Relaxed structures from a DFT study of interstitial Al in Si3N4 (P31c)

They can include metastable forms and reference structures, such as a clean host or a free molecule. Learned potentials proposed many of the starting structures, and made any amorphous part.

A periodic cell (AlN48Si36, charge +3), relaxed in r2SCAN:
85
Lattice="3.8763 -6.7139 5.6197 -7.7525 0 5.6197 -3.8763 -6.7139 -5.6197" pbc="T T T"
N -3.881 -6.726 -3.953
N -2.701 -8.877 -2.595
N -6.339 -6.709 -2.571
N -2.648 -4.588 -2.592
N -1.795 -11.15 -1.29
N -8.787 -6.426 -1.256
N -5.544 -4.403 -1.276
N -1.144 -2.652 -1.254
N -5.012 -9.383 -1.244
Si -3.565 -8.432 -1.161
N -0.971 -6.273 -1.156
Si -5.538 -6.136 -1.151
Si -2.644 -5.584 -1.22
N -3.892 -6.727 -1.149
Si -0.199 -7.456 -0.057
Si -1.385 -10.048 -0.008
Si -6.182 -9.616 0.039
Si -7.978 -7.262 0.027
Si -5.271 -3.268 -0.002
Si -2.329 -2.796 0.001
N -2.575 -8.79 0.198
N -6.338 -6.725 0.246
N -2.507 -4.589 0.276
Al -0.675 -5.153 0.58
N -1.168 -10.83 1.523
N -5.541 -9.03 1.546
N -1.03 -6.905 1.464
N -5.028 -4.08 1.528
Si 0.303 -11.745 1.632
Si -10.325 -7.845 1.647
Si -2.595 -7.832 1.637
N -8.79 -7.035 1.583
N -3.883 -6.697 1.648
N -1.693 -2.316 1.551
Si -5.517 -7.302 1.656
Si -3.595 -5.004 1.694
Si -1.633 -0.57 1.67
N -0.056 -4.525 2.305
N -3.874 -11.197 2.516
N -7.755 -4.458 2.484
Si -4.105 -12.886 2.834
Si -2.304 -10.544 2.81
Si -5.23 -10.171 2.816
Si -7.953 -6.13 2.791
Si -6.182 -3.805 2.809
Si 1.578 -3.825 2.785
Si -9.109 -3.431 2.8
Si -0.207 -6.251 2.909
Si -1.413 -3.404 2.853
N -6.522 -11.318 3.046
N -2.632 -8.832 3.02
N 1.411 -6.742 3.048
N -6.552 -2.132 3.034
N -6.345 -6.709 3.051
N -2.637 -4.606 3.052
N -5.027 -9.34 4.342
Si -3.564 -8.417 4.448
N -1.034 -6.399 4.381
N -5.603 -4.399 4.358
Si -6.433 -12.327 4.457
N -3.894 -6.716 4.467
Si 2.239 -6.168 4.472
Si -5.513 -6.131 4.451
Si -2.583 -5.593 4.491
Si -7.425 -1.697 4.459
N -7.74 -9.071 5.249
N -0.03 -8.965 5.305
N -3.866 -2.235 5.336
Si -6.137 -9.677 5.613
Si -5.21 -3.267 5.623
Si -0.239 -7.277 5.668
N -2.648 -8.819 5.842
N 1.421 -6.789 5.845
N -6.521 -11.336 5.858
N -6.416 -6.674 5.863
N -2.683 -4.583 5.86
N -6.522 -2.143 5.857
N -5.599 -9.027 7.143
N -5.06 -4.127 7.143
N -1.043 -7.022 7.176
Si -2.575 -7.832 7.272
Si -5.513 -7.301 7.265
N -3.901 -6.717 7.271
Si -3.57 -5.022 7.283
N -3.888 -6.72 10.086

A periodic cell (AlN48Si36, charge +2, atomic moments summing to 0.5 μB), relaxed in r2SCAN:
85
Lattice="3.8763 -6.7139 5.6197 -7.7525 0 5.6197 -3.8763 -6.7139 -5.6197" pbc="T T T"
N -3.916 -6.719 -3.982
N -2.694 -8.829 -2.592
N -6.37 -6.676 -2.594
N -2.678 -4.572 -2.601
N -1.748 -11.13 -1.309
N -5.077 -9.322 -1.286
N -8.832 -6.414 -1.279
N -1.065 -6.399 -1.283
N -5.596 -4.394 -1.29
N -1.218 -2.61 -1.305
Si -3.604 -8.408 -1.178
N -3.914 -6.707 -1.169
Si -5.544 -6.139 -1.166
Si -2.598 -5.595 -1.182
Si -1.401 -10.003 -0.023
Si -6.219 -9.6 -0.007
Si -8.012 -7.261 -0.005
Si -0.256 -7.268 -0.026
Si -5.306 -3.291 0.006
Si -2.302 -2.912 0.01
N -2.674 -8.837 0.207
N -6.37 -6.724 0.217
N -2.706 -4.575 0.205
N -1.211 -10.833 1.511
N -5.598 -9.028 1.524
N -8.821 -7.016 1.524
N -1.054 -7.046 1.55
N -5.041 -4.053 1.531
N -1.768 -2.301 1.53
Si 0.276 -11.742 1.619
Si -10.345 -7.833 1.632
Si -2.627 -7.843 1.615
Si -5.552 -7.298 1.636
N -3.919 -6.712 1.639
Si -3.594 -5.013 1.634
Si -1.671 -0.564 1.649
N -3.935 -11.192 2.485
N -7.761 -4.496 2.477
N -0.028 -4.425 2.458
Si -4.143 -12.877 2.828
Si -2.366 -10.576 2.789
Si -5.286 -10.158 2.798
Si -8.002 -6.183 2.799
Si -0.303 -6.059 2.783
Si -6.202 -3.82 2.812
Si 1.55 -3.784 2.789
Si -9.09 -3.472 2.784
Si -1.399 -3.416 2.812
N -6.559 -11.313 3.022
N -2.63 -8.849 3.037
N 1.292 -6.815 3.048
N -6.365 -6.707 3.028
N -2.639 -4.622 3.008
N -6.601 -2.141 3.022
Al 0.03 -8.71 3.216
N -5.067 -9.336 4.328
N -1.066 -6.412 4.326
N -5.589 -4.402 4.332
Si -6.484 -12.31 4.44
Si -3.603 -8.417 4.446
N -3.913 -6.721 4.448
Si -5.542 -6.133 4.439
Si -2.616 -5.587 4.449
Si -7.477 -1.695 4.448
Si 2.194 -6.141 4.455
N -0.037 -8.923 5.184
N -7.796 -8.96 5.307
N -3.914 -2.235 5.303
Si -6.221 -9.619 5.592
Si -5.264 -3.269 5.607
Si -0.268 -7.191 5.66
N -6.584 -11.299 5.827
N -2.669 -8.821 5.833
N -6.374 -6.724 5.832
N 1.375 -6.72 5.845
N -2.699 -4.58 5.83
N -6.557 -2.12 5.831
N -5.612 -9.031 7.147
N -5.077 -4.096 7.139
Si -5.536 -7.285 7.225
N -1.069 -7.037 7.167
Si -2.611 -7.838 7.268
N -3.924 -6.707 7.266
Si -3.603 -5.002 7.252
N -3.936 -6.716 10.062

A periodic cell (AlN48Si36, charge +2, atomic moments summing to 0.6 μB), relaxed in r2SCAN:
85
Lattice="3.8763 -6.7139 5.6197 -7.7525 0 5.6197 -3.8763 -6.7139 -5.6197" pbc="T T T"
N -3.882 -6.72 -3.977
N -2.582 -8.861 -2.583
N -6.324 -6.711 -2.593
N -2.615 -4.616 -2.6
N -1.681 -11.111 -1.294
N -5.024 -9.341 -1.295
N -8.784 -6.393 -1.293
N -1.029 -6.421 -1.293
N -5.555 -4.407 -1.283
N -1.165 -2.61 -1.284
Si -3.561 -8.421 -1.173
N -3.873 -6.726 -1.172
Si -5.503 -6.139 -1.177
Si -2.573 -5.593 -1.168
Si -1.401 -10.021 0.021
Si -6.178 -9.612 -0.027
Si -7.973 -7.259 -0.026
Si -0.226 -7.21 0.022
Si -5.228 -3.275 -0.007
Si -2.307 -2.892 -0.007
N -2.635 -8.835 0.216
N -6.334 -6.729 0.212
N -2.661 -4.585 0.214
N -1.136 -10.785 1.539
N -5.567 -9.031 1.527
N -1.022 -7.058 1.539
N -8.782 -7.022 1.528
N -5.04 -4.099 1.525
N -1.685 -2.318 1.523
Si 0.32 -11.736 1.645
Si -10.331 -7.837 1.615
Si -2.573 -7.844 1.646
Si -5.499 -7.282 1.615
N -3.88 -6.712 1.643
Si -3.568 -5.007 1.634
Si -1.638 -0.589 1.635
N -3.854 -11.215 2.476
N -0.035 -4.489 2.475
N -7.747 -4.445 2.476
Si -4.082 -12.903 2.797
Si -2.293 -10.542 2.819
Si -5.162 -10.171 2.787
Si -0.233 -6.177 2.819
Si -7.997 -6.1 2.788
Si 1.523 -3.878 2.787
Si -6.171 -3.799 2.797
Si -9.111 -3.431 2.818
Si -1.382 -3.447 2.796
N -6.548 -11.235 3.037
N -2.69 -8.861 3.021
N -6.384 -6.768 3.038
N 1.422 -6.673 3.02
N -2.65 -4.602 3.027
N -6.537 -2.123 3.028
Al -7.754 -8.955 3.218
N -5.05 -9.329 4.325
N -1.039 -6.417 4.338
N -5.579 -4.412 4.326
Si -6.438 -12.303 4.447
N -3.89 -6.716 4.449
Si -5.513 -6.14 4.448
Si -2.566 -5.598 4.442
Si -7.443 -1.698 4.443
Si -3.559 -8.409 4.452
Si 2.248 -6.147 4.452
N -7.755 -8.955 5.184
N -0.002 -8.954 5.305
N -3.878 -2.24 5.308
Si -6.133 -9.633 5.641
Si -0.223 -7.267 5.614
Si -5.236 -3.277 5.593
N -6.543 -11.294 5.836
N -2.641 -8.837 5.834
N -6.335 -6.735 5.837
N 1.419 -6.727 5.834
N -2.663 -4.583 5.831
N -6.515 -2.123 5.83
N -1.032 -7.016 7.144
N -5.039 -4.097 7.147
N -5.602 -9.02 7.158
Si -3.558 -5.03 7.235
Si -2.554 -7.84 7.254
Si -5.508 -7.284 7.266
N -3.875 -6.718 7.263
N -3.873 -6.707 10.068

A periodic cell (AlN48Si36, atomic moments summing to 0.5 μB), relaxed in r2SCAN:
85
Lattice="3.8763 -6.7139 5.6197 -7.7525 0 5.6197 -3.8763 -6.7139 -5.6197" pbc="T T T"
N -4.005 -6.656 -3.969
N -6.388 -6.711 -2.595
N -2.679 -4.586 -2.608
N -2.47 -8.879 -2.468
N -5.039 -9.321 -1.307
N -8.807 -6.413 -1.292
N -1.043 -6.326 -1.253
N -5.59 -4.416 -1.284
N -1.221 -2.596 -1.311
N -1.731 -11.168 -1.242
N -3.881 -6.722 -1.18
Si -5.524 -6.153 -1.199
Si -2.598 -5.562 -1.183
Si -3.56 -8.418 -1.146
Si -1.458 -10.036 0.043
Si -6.193 -9.594 -0.014
Si -7.988 -7.243 -0.004
Si -0.26 -7.179 0.022
Si -5.262 -3.286 -0.01
Si -2.341 -2.876 -0.021
N -6.322 -6.758 0.182
N -2.704 -4.561 0.207
N -2.684 -8.843 0.263
N -5.537 -9.022 1.505
N -8.789 -6.882 1.458
N -5.062 -4.094 1.518
N -1.724 -2.312 1.52
Si 0.258 -11.729 1.641
N -1.187 -10.76 1.562
Al -10.367 -7.805 1.596
Si -5.497 -7.279 1.608
N -1.041 -7.025 1.551
N -3.873 -6.702 1.633
Si -3.59 -5 1.628
Si -1.69 -0.57 1.634
Si -2.584 -7.835 1.666
N -3.9 -11.194 2.491
N -7.783 -4.462 2.51
N -0.025 -4.457 2.498
Si -4.141 -12.883 2.799
Si -2.342 -10.535 2.829
Si -5.257 -10.169 2.78
Si -7.977 -6.176 2.789
Si -0.24 -6.148 2.82
Si 1.575 -3.891 2.811
Si -6.206 -3.835 2.798
Si -9.144 -3.446 2.798
Si -1.391 -3.436 2.792
N -6.513 -11.366 2.99
N -2.701 -8.849 3.044
N 1.401 -6.685 3.007
N -6.283 -6.602 2.973
N -2.655 -4.597 3.015
N -6.572 -2.148 3.003
Si -8.12 -8.801 3.286
N -5.101 -9.322 4.316
N -1.056 -6.406 4.332
N -5.541 -4.399 4.31
Si -6.466 -12.333 4.441
Si -5.505 -6.112 4.427
Si -2.581 -5.587 4.439
Si -7.46 -1.742 4.437
Si -3.604 -8.415 4.452
N -3.891 -6.715 4.456
Si 2.226 -6.187 4.456
N -7.855 -8.932 5.239
N -0.047 -8.956 5.292
N -3.9 -2.238 5.345
Si -6.214 -9.622 5.607
Si -0.267 -7.274 5.607
Si -5.268 -3.286 5.601
N -6.629 -11.281 5.804
N -2.677 -8.852 5.825
N 1.367 -6.755 5.822
N -6.352 -6.75 5.8
N -2.675 -4.576 5.822
N -6.57 -2.213 5.789
N -5.648 -9.031 7.131
N -1.07 -7.023 7.135
N -5.1 -4.207 7.095
Si -2.589 -7.859 7.248
Si -5.537 -7.295 7.241
N -3.904 -6.743 7.242
Si -3.585 -5.048 7.226
N -3.897 -6.746 10.063

A periodic cell (AlN48Si36, charge -1), relaxed in r2SCAN:
85
Lattice="3.8763 -6.7139 5.6197 -7.7525 0 5.6197 -3.8763 -6.7139 -5.6197" pbc="T T T"
N -3.875 -6.742 -3.913
N -2.688 -8.908 -2.586
N -2.612 -4.654 -2.561
N -6.32 -6.77 -2.547
N -1.124 -6.588 -1.314
N -1.156 -2.614 -1.277
N -1.686 -11.135 -1.176
N -5.021 -9.425 -1.247
N -8.759 -6.466 -1.242
Si -2.587 -5.672 -1.16
N -5.559 -4.465 -1.241
Si -3.559 -8.479 -1.14
N -3.902 -6.788 -1.127
Si -5.523 -6.205 -1.121
Si -6.215 -9.67 0.032
Si -8.014 -7.398 0.028
Si -0.253 -7.269 0.027
Si -5.187 -3.327 0.02
Si -2.272 -2.97 0.005
Si -1.311 -9.997 0.064
N -2.615 -8.864 0.249
N -6.349 -6.837 0.242
N -2.761 -4.639 0.201
Si 0.333 -4.641 0.509
N -5.029 -4.143 1.546
N -1.126 -10.822 1.587
N -5.534 -9.101 1.554
N -8.767 -7.051 1.57
N -1.027 -7.095 1.603
N -1.653 -2.389 1.552
Si 0.329 -11.762 1.678
Si -2.569 -7.89 1.684
Si -10.297 -7.84 1.672
Si -5.517 -7.374 1.662
N -3.89 -6.774 1.683
Si -3.574 -5.074 1.663
Si -1.613 -0.636 1.69
N -3.835 -11.252 2.527
N 0.074 -4.56 2.491
N -7.718 -4.547 2.615
Si -5.178 -10.206 2.844
Si -6.139 -3.862 2.84
Si -9.08 -3.489 2.83
Si -1.341 -3.501 2.843
Si -4.078 -12.938 2.853
Si -2.281 -10.591 2.851
Si -0.21 -6.288 2.913
Si -7.972 -6.24 2.852
Si 1.682 -3.853 2.894
N -2.58 -4.695 3.027
N -6.53 -2.184 3.047
N -6.421 -11.367 3.082
N -2.665 -8.909 3.064
N -6.336 -6.799 3.059
N 1.394 -6.74 3.166
N -5.365 -4.472 4.255
N -5.011 -9.39 4.381
N -1.031 -6.465 4.415
Si -5.473 -6.178 4.421
Si -6.407 -12.362 4.484
Si -3.542 -8.482 4.502
N -3.867 -6.792 4.488
Si 2.245 -6.164 4.518
Si -2.562 -5.649 4.498
Si -7.428 -1.692 4.45
N 0.035 -9 5.33
N -7.709 -8.963 5.362
N -3.926 -2.362 5.379
Si -6.152 -9.677 5.665
Si -0.185 -7.321 5.673
Si -5.411 -3.44 5.741
N -6.428 -1.958 5.804
N -6.55 -11.353 5.861
N -2.585 -8.88 5.862
N 1.444 -6.769 5.911
N -6.425 -6.537 5.853
N -2.603 -4.644 5.872
N -5.528 -9.145 7.155
N -0.967 -7.104 7.202
Si -2.521 -7.877 7.289
Al -5.469 -7.319 7.32
N -3.753 -6.728 7.29
Si -3.461 -5.065 7.317
N -4.859 -4.075 7.327
N -3.88 -6.719 10.089

A periodic cell (AlN48Si36, charge -2, atomic moments summing to 0.5 μB), relaxed in r2SCAN:
85
Lattice="3.8763 -6.7139 5.6197 -7.7525 0 5.6197 -3.8763 -6.7139 -5.6197" pbc="T T T"
N -3.883 -6.78 -4.009
N -2.562 -4.829 -2.674
N -2.711 -8.917 -2.622
N -6.326 -6.686 -2.605
N -1.677 -11.088 -1.294
N -5.051 -9.368 -1.28
N -8.779 -6.403 -1.296
N -1.042 -6.428 -1.286
Si -3.576 -8.467 -1.187
N -3.896 -6.772 -1.166
Si -5.512 -6.141 -1.165
Si -2.583 -5.651 -1.176
N -5.553 -4.442 -1.19
N -1.098 -2.628 -1.183
Si -1.339 -9.993 -0.009
Si -6.2 -9.581 -0.008
Si -8.003 -7.264 -0.013
Si -0.241 -7.242 -0.007
Si -5.296 -3.301 0.022
Si -2.27 -2.915 0.038
N -2.646 -8.851 0.2
N -6.368 -6.749 0.197
N -2.727 -4.576 0.187
N -1.117 -10.934 1.396
N -1.154 -6.912 1.423
N -5.611 -9.001 1.527
N -8.797 -7.026 1.522
Si 0.331 -11.799 1.57
Si -10.31 -7.873 1.646
Si -2.633 -7.796 1.594
Si -5.571 -7.267 1.637
N -3.956 -6.673 1.605
Si -3.614 -4.991 1.639
N -5.071 -4.036 1.571
N -1.728 -2.343 1.573
Si -1.638 -0.599 1.638
N -3.937 -11.199 2.444
N -0.046 -4.596 2.53
N -7.86 -4.373 2.524
Si -4.087 -12.844 2.804
Al -2.247 -10.51 2.778
Si -5.218 -10.144 2.784
Si -8.07 -6.06 2.787
Si 1.514 -3.924 2.786
Si -6.273 -3.787 2.816
Si -1.348 -3.517 2.821
N 1.586 -6.51 2.941
Si -0.216 -6.448 2.865
Si -9.37 -3.31 2.868
N -6.541 -11.268 3.031
N -2.781 -8.739 2.984
N -6.395 -6.612 2.991
N -2.693 -4.592 3.028
N -6.544 -2.088 3.03
Si 0.114 -8.876 3.33
N -5.059 -9.301 4.308
N -5.612 -4.367 4.331
Si -6.411 -12.275 4.429
Si -3.597 -8.369 4.415
N -1.069 -6.331 4.429
Si -5.561 -6.093 4.419
Si 2.293 -6.091 4.445
N -3.934 -6.668 4.456
Si -2.607 -5.56 4.458
Si -7.418 -1.677 4.459
N -7.744 -8.936 5.346
N -0.014 -8.94 5.293
N -3.893 -2.23 5.278
Si -6.156 -9.587 5.606
Si -0.235 -7.202 5.646
Si -5.232 -3.271 5.606
N -6.468 -11.286 5.82
N -2.638 -8.792 5.806
N 1.436 -6.763 5.8
N -6.353 -6.693 5.813
N -2.704 -4.538 5.835
N -6.486 -2.106 5.828
N -5.448 -8.952 7.056
N -5.055 -4.088 7.131
Si -5.443 -7.229 7.192
N -0.998 -7.055 7.181
N -3.82 -6.67 7.225
Si -2.551 -7.824 7.25
Si -3.571 -4.971 7.262
N -3.842 -6.686 10.086

A periodic cell (AlN48Si36, charge +1), relaxed in r2SCAN:
85
Lattice="3.8763 -6.7139 5.6197 -7.7525 0 5.6197 -3.8763 -6.7139 -5.6197" pbc="T T T"
N -4.003 -6.653 -3.966
N -6.386 -6.716 -2.588
N -2.644 -4.607 -2.615
N -2.461 -8.901 -2.467
N -1.704 -11.147 -1.26
N -5.04 -9.336 -1.308
N -8.808 -6.403 -1.276
N -1.038 -6.447 -1.33
N -5.578 -4.418 -1.285
N -1.214 -2.588 -1.313
N -3.879 -6.74 -1.183
Si -5.522 -6.155 -1.196
Si -2.592 -5.595 -1.199
Si -3.569 -8.436 -1.141
Si -1.456 -10.033 0.049
Si -6.191 -9.604 -0.014
Si -7.978 -7.257 -0.01
Si -0.249 -7.189 0.031
Si -5.259 -3.281 -0.015
Si -2.333 -2.886 -0.024
N -6.324 -6.747 0.193
N -2.668 -4.59 0.194
N -2.684 -8.848 0.261
N -5.544 -9.027 1.507
N -8.746 -6.96 1.514
N -1.052 -7.032 1.539
N -5.05 -4.095 1.512
N -1.722 -2.311 1.516
Si 0.261 -11.728 1.642
N -1.177 -10.752 1.565
Al -10.385 -7.816 1.595
Si -5.509 -7.289 1.613
N -3.887 -6.707 1.64
Si -3.582 -5.009 1.62
Si -1.692 -0.567 1.633
Si -2.596 -7.843 1.668
N -3.898 -11.198 2.499
N -0.056 -4.472 2.484
N -7.765 -4.409 2.486
Si -7.968 -6.075 2.748
Si -4.135 -12.887 2.808
Si -2.339 -10.535 2.833
Si -5.244 -10.164 2.786
Si -0.258 -6.162 2.823
Si 1.525 -3.929 2.804
Si -6.174 -3.794 2.795
Si -9.15 -3.418 2.797
Si -1.412 -3.436 2.788
N -6.539 -11.319 3.014
N -2.704 -8.85 3.046
N -6.345 -6.674 3.003
N 1.398 -6.661 3.008
N -2.667 -4.601 3.017
N -6.552 -2.122 3.01
Si -8.186 -8.769 3.257
N -5.095 -9.319 4.321
N -1.068 -6.416 4.332
N -5.554 -4.407 4.306
Si -6.466 -12.321 4.445
Si -5.517 -6.122 4.429
Si -2.592 -5.592 4.442
Si -7.455 -1.726 4.437
Si -3.601 -8.415 4.457
N -3.904 -6.719 4.454
Si 2.23 -6.178 4.46
N -7.847 -8.933 5.21
N -0.036 -8.96 5.293
N -3.895 -2.244 5.331
Si -6.203 -9.624 5.605
Si -0.264 -7.274 5.61
Si -5.265 -3.283 5.596
N -6.613 -11.282 5.817
N -2.672 -8.845 5.831
N -6.361 -6.722 5.817
N 1.366 -6.738 5.823
N -2.681 -4.58 5.827
N -6.565 -2.209 5.784
N -5.661 -9.015 7.131
N -1.067 -7.013 7.137
N -5.077 -4.146 7.135
Si -2.584 -7.843 7.247
Si -5.539 -7.281 7.248
N -3.908 -6.731 7.248
Si -3.579 -5.038 7.237
N -3.896 -6.734 10.065

A periodic cell (AlN48Si36, charge -3), relaxed in r2SCAN:
85
Lattice="3.8763 -6.7139 5.6197 -7.7525 0 5.6197 -3.8763 -6.7139 -5.6197" pbc="T T T"
N -3.874 -6.803 -4.012
N -2.575 -4.839 -2.679
N -2.706 -8.941 -2.63
N -6.318 -6.719 -2.6
N -1.669 -11.086 -1.3
N -5.046 -9.379 -1.282
N -8.763 -6.401 -1.3
N -1.051 -6.434 -1.284
Si -3.57 -8.481 -1.198
N -3.896 -6.786 -1.17
Si -5.519 -6.162 -1.161
Si -2.594 -5.654 -1.178
N -1.082 -2.62 -1.167
N -5.58 -4.479 -1.143
Si -1.348 -10.01 0
Si -6.193 -9.576 -0.006
Si -8.005 -7.272 -0.016
Si -0.254 -7.249 0.003
Si -5.295 -3.299 0.015
Si -2.27 -2.906 0.034
N -2.648 -8.854 0.196
N -6.372 -6.775 0.199
N -2.724 -4.574 0.184
N -1.144 -11.024 1.347
N -1.168 -6.927 1.433
N -5.61 -9 1.528
N -8.796 -7.031 1.522
Si 0.329 -11.821 1.556
Si -10.303 -7.889 1.648
Si -2.663 -7.788 1.587
Si -5.576 -7.267 1.641
N -3.973 -6.648 1.584
Si -3.626 -4.974 1.633
N -5.081 -4.021 1.579
N -1.719 -2.353 1.575
Si -1.632 -0.609 1.636
N -3.849 -11.175 2.479
N -0.053 -4.616 2.528
N -7.882 -4.359 2.531
Si -4.054 -12.817 2.801
Al -2.089 -10.389 2.824
Si -5.138 -10.124 2.789
Si -8.086 -6.043 2.787
Si 1.513 -3.965 2.777
Si -6.293 -3.78 2.811
Si -1.343 -3.528 2.816
N -2.955 -8.72 2.944
Si -0.201 -6.516 2.885
N 1.613 -6.456 2.925
Si -9.446 -3.255 2.894
N -6.489 -11.264 3.015
N -6.407 -6.606 2.99
N -2.7 -4.589 3.026
N -6.541 -2.077 3.023
Si 0.016 -8.94 3.315
N -5.082 -9.293 4.331
N -5.628 -4.359 4.329
Si -6.387 -12.265 4.419
Si -3.633 -8.351 4.425
N -1.081 -6.34 4.433
Si -5.578 -6.081 4.418
Si 2.307 -6.086 4.447
N -3.953 -6.646 4.469
Si -2.611 -5.555 4.455
Si -7.409 -1.67 4.457
N -0.012 -8.951 5.317
N -3.89 -2.236 5.27
N -7.754 -8.945 5.374
Si -6.162 -9.588 5.624
Si -0.229 -7.217 5.636
Si -5.226 -3.273 5.602
N -6.454 -11.291 5.821
N -2.63 -8.773 5.791
N 1.445 -6.785 5.786
N -6.368 -6.684 5.812
N -2.694 -4.532 5.831
N -6.471 -2.104 5.822
N -5.439 -8.933 7.054
N -5.039 -4.086 7.126
Si -2.536 -7.81 7.244
Si -5.439 -7.214 7.189
N -0.985 -7.034 7.178
N -3.809 -6.66 7.222
Si -3.546 -4.962 7.264
N -3.824 -6.676 10.084

A periodic cell (AlN48Si36, charge -3), relaxed in r2SCAN:
85
Lattice="3.8763 -6.7139 5.6197 -7.7525 0 5.6197 -3.8763 -6.7139 -5.6197" pbc="T T T"
N -3.871 -6.706 -3.926
N -2.705 -8.904 -2.59
N -6.326 -6.711 -2.551
N -2.627 -4.646 -2.57
N -1.141 -6.561 -1.335
N -1.139 -2.532 -1.344
N -1.689 -11.106 -1.185
N -5.056 -9.416 -1.204
N -3.932 -6.814 -1.156
N -8.773 -6.44 -1.249
Si -2.623 -5.696 -1.191
N -5.552 -4.463 -1.241
Si -3.582 -8.492 -1.13
Si -5.536 -6.197 -1.121
N -3.703 -2.341 -0.241
Si -6.259 -9.674 0.043
Si -8.054 -7.415 0.017
Si -5.069 -3.347 0.021
Si -1.305 -9.943 0.055
Si -0.164 -6.972 0.109
Si -1.978 -3.143 0.105
N -6.373 -6.858 0.218
N -2.887 -4.706 0.174
N -2.665 -8.88 0.263
Si 0.01 -4.527 0.571
Si 0.332 -11.719 1.648
N -1.142 -10.816 1.573
N -5.574 -9.105 1.557
Si -5.536 -7.383 1.641
N -8.775 -7.043 1.568
N -5.038 -4.172 1.566
Si -2.565 -7.909 1.688
Si -10.313 -7.825 1.672
N -1.042 -7.118 1.671
N -3.907 -6.81 1.681
Si -3.595 -5.114 1.673
N -1.707 -2.308 1.666
Si -1.617 -0.592 1.695
N -3.852 -11.242 2.517
N -7.722 -4.547 2.635
N 0.007 -4.524 2.553
Si -4.084 -12.922 2.845
Si -2.282 -10.603 2.848
Si -5.188 -10.192 2.847
Si -9.085 -3.492 2.837
Si -0.205 -6.271 2.916
Si -7.971 -6.24 2.856
Si -6.139 -3.888 2.858
Si 1.637 -3.864 2.89
Si -1.385 -3.466 2.885
N -6.326 -6.775 3.017
N -2.595 -4.7 3.033
N -6.473 -2.191 3.046
N -6.449 -11.338 3.061
N -2.662 -8.934 3.062
N 1.423 -6.678 3.123
N -5.396 -4.528 4.281
N -4.993 -9.391 4.373
N -3.79 -6.809 4.443
N -0.982 -6.473 4.444
Si -5.426 -6.258 4.42
Si -7.411 -1.659 4.414
Si -6.416 -12.305 4.483
Si -3.507 -8.503 4.506
Si 2.253 -6.134 4.505
Si -2.518 -5.668 4.498
N -7.771 -8.868 5.388
N -3.974 -2.385 5.385
Si -6.199 -9.521 5.653
Si -0.118 -7.387 5.669
N -6.168 -6.98 5.727
Si -5.533 -3.496 5.733
N -6.58 -11.271 5.828
N -2.505 -8.891 5.845
N -6.428 -1.923 5.79
N 1.469 -6.733 5.903
N -2.619 -4.654 5.87
N -5.502 -9.182 7.17
N -0.922 -7.119 7.197
Si -2.464 -7.898 7.276
Al -5.412 -7.374 7.33
N -3.7 -6.756 7.303
Si -3.486 -5.083 7.302
N -4.947 -4.154 7.287
N -3.868 -6.684 10.077

A periodic cell (AlN48Si36, atomic moments summing to 0.5 μB), relaxed in r2SCAN:
85
Lattice="3.8763 -6.7139 5.6197 -7.7525 0 5.6197 -3.8763 -6.7139 -5.6197" pbc="T T T"
N -3.865 -6.764 -3.922
N -2.666 -8.911 -2.579
N -2.614 -4.662 -2.561
N -6.314 -6.765 -2.541
N -1.099 -6.561 -1.292
N -1.16 -2.632 -1.268
N -1.679 -11.15 -1.202
N -4.997 -9.427 -1.249
N -8.762 -6.456 -1.244
Si -2.58 -5.664 -1.156
N -5.551 -4.456 -1.241
Si -3.542 -8.473 -1.139
N -3.888 -6.784 -1.125
Si -5.507 -6.19 -1.123
Si -6.167 -9.658 0.034
Si -7.973 -7.332 0.029
Si -0.263 -7.331 0.023
Si -5.205 -3.32 0.025
Si -2.294 -2.945 0.005
Si -1.314 -10.023 0.06
N -2.602 -8.867 0.248
N -2.705 -4.634 0.221
N -6.326 -6.793 0.257
Si 0.293 -4.721 0.518
N -1.133 -10.843 1.584
N -5.528 -9.085 1.558
N -8.76 -7.062 1.565
N -1.024 -7.098 1.597
N -5.023 -4.141 1.552
N -1.655 -2.389 1.552
Si 0.329 -11.778 1.677
Si -10.289 -7.862 1.668
Si -2.568 -7.894 1.687
Si -5.502 -7.356 1.672
N -3.875 -6.766 1.685
Si -3.563 -5.067 1.665
Si -1.611 -0.638 1.694
N -3.847 -11.248 2.531
N 0.057 -4.572 2.471
N -7.722 -4.544 2.608
Si -5.191 -10.204 2.847
Si -6.148 -3.857 2.834
Si -9.09 -3.493 2.83
Si -1.353 -3.497 2.844
Si -4.073 -12.935 2.851
Si -2.285 -10.589 2.852
Si -0.214 -6.305 2.92
Si -7.97 -6.235 2.851
Si 1.668 -3.856 2.887
N -2.594 -4.682 3.042
N -6.466 -11.345 3.075
N -2.664 -8.904 3.069
N -6.328 -6.779 3.067
N -6.526 -2.182 3.053
N 1.389 -6.75 3.17
N -5.41 -4.445 4.3
N -5.017 -9.389 4.381
N -1.038 -6.458 4.42
Si -5.482 -6.171 4.44
Si -6.419 -12.362 4.475
Si -3.549 -8.479 4.504
N -3.878 -6.782 4.498
Si 2.247 -6.183 4.519
Si -2.567 -5.644 4.501
Si -7.43 -1.718 4.456
N -7.709 -8.997 5.349
N 0.018 -8.995 5.333
N -3.861 -2.3 5.35
Si -6.146 -9.696 5.666
Si -0.193 -7.316 5.681
Si -5.245 -3.337 5.663
N -6.443 -2.057 5.824
N -6.55 -11.368 5.861
N -2.6 -8.876 5.871
N 1.441 -6.775 5.914
N -6.458 -6.534 5.863
N -2.629 -4.622 5.867
N -5.538 -9.151 7.156
N -0.976 -7.096 7.207
N -4.95 -4.111 7.232
Si -2.529 -7.87 7.294
Al -5.481 -7.331 7.325
N -3.77 -6.725 7.292
Si -3.489 -5.066 7.303
N -3.875 -6.744 10.103
